Be3ZnSTeSe2 (Cm)

Be3ZnSTeSe2 was built from Cd3ZnSSe3 (R3m; itself made from Cd3ZnSe4 by substitution) by replacing Cd by Be, then replacing 33.3% of the Se by Te in an ordered pattern.

Method
Our DFT code relaxed the cell in PBE, with our DFT code's soft PAW datasets, plane waves to 420 eV, Gaussian smearing of 0.02 eV. That geometry also served for the hybrid HSE03 (our DFT code). A copy was also relaxed with PBEsol+D3(BJ)+U (VASP; U = 5 eV on Zn d).

Computing times, on virtual CPUs of a shared Intel Xeon (Granite Rapids) server
Method | k-points | One run
PBE (our DFT code) | 5×5×5 | 68 s on 1 CPU
PBEsol+D3(BJ)+U (VASP) | 5×5×5 | not given
r2SCAN+rVV10 (our DFT code) | 5×5×5 | 48 s on 1 CPU
HSE03 (our DFT code) | 3×3×3 | 3.9 min on 1 CPU
One run is the wall time to compute the 8-atom cell from scratch, at fixed geometry with those k-points, plus any analysis of its bands, orbitals and charges, which differs between methods.

Spin-orbit coupling is left out of the properties listed below, though the crystal holds Te. The formation energy's elemental references include the S8 molecule.

Structure
{"space_group": "Cm (No. 8)", "abc_angstrom": [7.594, 7.589, 5.373], "angles": [90, 90.25, 90], "sites": [["S", "2a", 0.2627, 0, 0.7345], ["Zn", "2a", 0.0174, 0, 0.003], ["Te", "2a", 0.7387, 0, 0.7396], ["Se", "4b", 0.4982, 0.2368, 0.2624], ["Be", "2a", 0.4837, 0, 0.0016], ["Be", "4b", 0.2506, 0.2332, 0.4983]]}

Properties
Property | Method and value
Band gap (eV) | PBE gives 1.76, HSE03 gives 2.39, PBEsol+D3(BJ)+U gives 1.53
Formation energy (eV/atom) | PBE gives −0.663
Volume per atom (Å³) | PBE gives 19.35, PBEsol+D3(BJ)+U gives 18.07
Mean static permittivity | PBE gives 9.0
Bulk modulus (GPa) | PBE gives 68

In PBE the gap is direct; the valence edge is mainly Te p and Se p.

Stability
At 0 K, PBE finds no imaginary vibration at the zone centre. Its PBE energy of mixing from Be3ZnSSe3 and Be3ZnSTe3 in the R3m structure is +21 meV/atom.